Relaxed structures: Ge2Sn5Si

Biaxial strain was applied to Ge2Sn5Si in the (001) plane. Positive strain is tensile. Indices refer to the conventional cell of the ordered crystal (Cmm2). The atoms and the rest of the lattice relaxed, so that the only stress is the imposed one.

Ge2Sn5Si (Cmm2), relaxed in LDA (CP2K):
{"group": "Cmm2", "cell": {"a": 4.314, "b": 10.898, "c": 10.17}, "sites": [["Ge", "2a", 0, 0, 0.4363], ["Ge", "2b", 0, 0.5, 0.5607], ["Si", "2a", 0, 0, 0.0784], ["Sn", "2b", 0, 0.5, 0.9396], ["Sn", "4e", 0, 0.1729, 0.2536], ["Sn", "4e", 0, 0.3253, 0.7389]]}

Ge2Sn5Si (Cmm2), -3% biaxial strain in the (001) plane, relaxed in r2SCAN (our DFT code):
{"group": "Cmm2", "cell": {"a": 4.255, "b": 10.778, "c": 10.684}, "sites": [["Ge", "2a", 0, 0, 0.5642], ["Ge", "2b", 0, 0.5, 0.4399], ["Si", "2a", 0, 0, 0.9215], ["Sn", "2b", 0, 0.5, 0.0596], ["Sn", "4e", 0, 0.169, 0.7463], ["Sn", "4e", 0, 0.3293, 0.2612]]}

Ge2Sn5Si (Cmm2), -3% biaxial strain in the (001) plane, relaxed in PBEsol (our DFT code):
{"group": "Cmm2", "cell": {"a": 4.253, "b": 10.767, "c": 10.657}, "sites": [["Ge", "2a", 0, 0, 0.5641], ["Ge", "2b", 0, 0.5, 0.4402], ["Si", "2a", 0, 0, 0.9214], ["Sn", "2b", 0, 0.5, 0.0595], ["Sn", "4e", 0, 0.1688, 0.7464], ["Sn", "4e", 0, 0.3296, 0.261]]}

Ge2Sn5Si (Cmm2), -3% biaxial strain in the (001) plane, relaxed in HSE06 (our DFT code):
{"group": "Cmm2", "cell": {"a": 4.245, "b": 10.744, "c": 10.68}, "sites": [["Ge", "2a", 0, 0, 0.5645], ["Ge", "2b", 0, 0.5, 0.4395], ["Si", "2a", 0, 0, 0.9216], ["Sn", "2b", 0, 0.5, 0.0596], ["Sn", "4e", 0, 0.1692, 0.7466], ["Sn", "4e", 0, 0.3292, 0.2607]]}

Ge2Sn5Si (Cmm2), -1.5% biaxial strain in the (001) plane, relaxed in r2SCAN (our DFT code):
{"group": "Cmm2", "cell": {"a": 4.32, "b": 10.945, "c": 10.552}, "sites": [["Ge", "2a", 0, 0, 0.4359], ["Ge", "2b", 0, 0.5, 0.5605], ["Si", "2a", 0, 0, 0.0786], ["Sn", "2b", 0, 0.5, 0.9404], ["Sn", "4e", 0, 0.1703, 0.2536], ["Sn", "4e", 0, 0.3278, 0.7387]]}

Ge2Sn5Si (Cmm2), -1.5% biaxial strain in the (001) plane, relaxed in PBEsol (our DFT code):
{"group": "Cmm2", "cell": {"a": 4.318, "b": 10.934, "c": 10.504}, "sites": [["Ge", "2a", 0, 0, 0.5639], ["Ge", "2b", 0, 0.5, 0.4399], ["Si", "2a", 0, 0, 0.9212], ["Sn", "2b", 0, 0.5, 0.0596], ["Sn", "4e", 0, 0.1702, 0.7465], ["Sn", "4e", 0, 0.328, 0.2612]]}

Ge2Sn5Si (Cmm2), -1.5% biaxial strain in the (001) plane, relaxed in HSE06 (our DFT code):
{"group": "Cmm2", "cell": {"a": 4.311, "b": 10.91, "c": 10.559}, "sites": [["Ge", "2a", 0, 0, 0.5646], ["Ge", "2b", 0, 0.5, 0.4391], ["Si", "2a", 0, 0, 0.9216], ["Sn", "2b", 0, 0.5, 0.0596], ["Sn", "4e", 0, 0.1703, 0.7467], ["Sn", "4e", 0, 0.3278, 0.2608]]}

Ge2Sn5Si (Cmm2), +1.5% biaxial strain in the (001) plane, relaxed in r2SCAN (our DFT code):
{"group": "Cmm2", "cell": {"a": 4.452, "b": 11.278, "c": 10.242}, "sites": [["Ge", "2a", 0, 0, 0.4366], ["Ge", "2b", 0, 0.5, 0.5605], ["Si", "2a", 0, 0, 0.0789], ["Sn", "2b", 0, 0.5, 0.9405], ["Sn", "4e", 0, 0.1728, 0.2537], ["Sn", "4e", 0, 0.3248, 0.7381]]}

Ge2Sn5Si (Cmm2), +1.5% biaxial strain in the (001) plane, relaxed in PBEsol (our DFT code):
{"group": "Cmm2", "cell": {"a": 4.45, "b": 11.267, "c": 10.144}, "sites": [["Ge", "2a", 0, 0, 0.5629], ["Ge", "2b", 0, 0.5, 0.4402], ["Si", "2a", 0, 0, 0.9208], ["Sn", "2b", 0, 0.5, 0.0594], ["Sn", "4e", 0, 0.1731, 0.7462], ["Sn", "4e", 0, 0.3246, 0.2621]]}

Ge2Sn5Si (Cmm2), +1.5% biaxial strain in the (001) plane, relaxed in HSE06 (our DFT code):
{"group": "Cmm2", "cell": {"a": 4.442, "b": 11.243, "c": 10.294}, "sites": [["Ge", "2a", 0, 0, 0.4357], ["Ge", "2b", 0, 0.5, 0.5614], ["Si", "2a", 0, 0, 0.0786], ["Sn", "2b", 0, 0.5, 0.9404], ["Sn", "4e", 0, 0.1726, 0.2531], ["Sn", "4e", 0, 0.3251, 0.7389]]}

Ge2Sn5Si (Cmm2), +3% biaxial strain in the (001) plane, relaxed in r2SCAN (our DFT code):
{"group": "Cmm2", "cell": {"a": 4.518, "b": 11.445, "c": 10.091}, "sites": [["Ge", "2a", 0, 0, 0.5629], ["Ge", "2b", 0, 0.5, 0.4397], ["Si", "2a", 0, 0, 0.9209], ["Sn", "2b", 0, 0.5, 0.0595], ["Sn", "4e", 0, 0.1738, 0.7462], ["Sn", "4e", 0, 0.3236, 0.2623]]}

Ge2Sn5Si (Cmm2), +3% biaxial strain in the (001) plane, relaxed in PBEsol (our DFT code):
{"group": "Cmm2", "cell": {"a": 4.516, "b": 11.433, "c": 9.954}, "sites": [["Ge", "2a", 0, 0, 0.5622], ["Ge", "2b", 0, 0.5, 0.4406], ["Si", "2a", 0, 0, 0.9206], ["Sn", "2b", 0, 0.5, 0.0592], ["Sn", "4e", 0, 0.1745, 0.746], ["Sn", "4e", 0, 0.3231, 0.2627]]}

Ge2Sn5Si (Cmm2), +3% biaxial strain in the (001) plane, relaxed in HSE06 (our DFT code):
{"group": "Cmm2", "cell": {"a": 4.508, "b": 11.409, "c": 10.119}, "sites": [["Ge", "2a", 0, 0, 0.5635], ["Ge", "2b", 0, 0.5, 0.4391], ["Si", "2a", 0, 0, 0.9211], ["Sn", "2b", 0, 0.5, 0.0595], ["Sn", "4e", 0, 0.1738, 0.7468], ["Sn", "4e", 0, 0.3237, 0.2616]]}

Ge2Sn5Si (Cmm2), +3% biaxial strain in the (001) plane, relaxed in LDA (CP2K):
{"group": "Cmm2", "cell": {"a": 4.444, "b": 11.225, "c": 9.844}, "sites": [["Ge", "2a", 0, 0, 0.5625], ["Ge", "2b", 0, 0.5, 0.44], ["Si", "2a", 0, 0, 0.9212], ["Sn", "2b", 0, 0.5, 0.0602], ["Sn", "4e", 0, 0.1751, 0.7461], ["Sn", "4e", 0, 0.3226, 0.2619]]}

Ge2Sn5Si (Cmm2), +3% biaxial strain in the (001) plane, other dimensions held, relaxed in r2SCAN (our DFT code):
{"group": "Cmm2", "cell": {"a": 4.518, "b": 11.445, "c": 10.404}, "sites": [["Ge", "2a", 0, 0, 0.5641], ["Ge", "2b", 0, 0.5, 0.4387], ["Si", "2a", 0, 0, 0.9207], ["Sn", "2b", 0, 0.5, 0.0598], ["Sn", "4e", 0, 0.1724, 0.7467], ["Sn", "4e", 0, 0.325, 0.2617]]}

Ge2Sn5Si (Cmm2), +3% biaxial strain in the (001) plane, other dimensions held, relaxed in PBEsol (our DFT code):
{"group": "Cmm2", "cell": {"a": 4.516, "b": 11.433, "c": 10.314}, "sites": [["Ge", "2a", 0, 0, 0.5636], ["Ge", "2b", 0, 0.5, 0.4393], ["Si", "2a", 0, 0, 0.9205], ["Sn", "2b", 0, 0.5, 0.0597], ["Sn", "4e", 0, 0.1727, 0.7466], ["Sn", "4e", 0, 0.3248, 0.2618]]}

Ge2Sn5Si (Cmm2), +3% biaxial strain in the (001) plane, other dimensions held, relaxed in HSE06 (our DFT code):
{"group": "Cmm2", "cell": {"a": 4.508, "b": 11.409, "c": 10.433}, "sites": [["Ge", "2a", 0, 0, 0.5649], ["Ge", "2b", 0, 0.5, 0.4379], ["Si", "2a", 0, 0, 0.921], ["Sn", "2b", 0, 0.5, 0.0599], ["Sn", "4e", 0, 0.1724, 0.7473], ["Sn", "4e", 0, 0.3251, 0.2609]]}
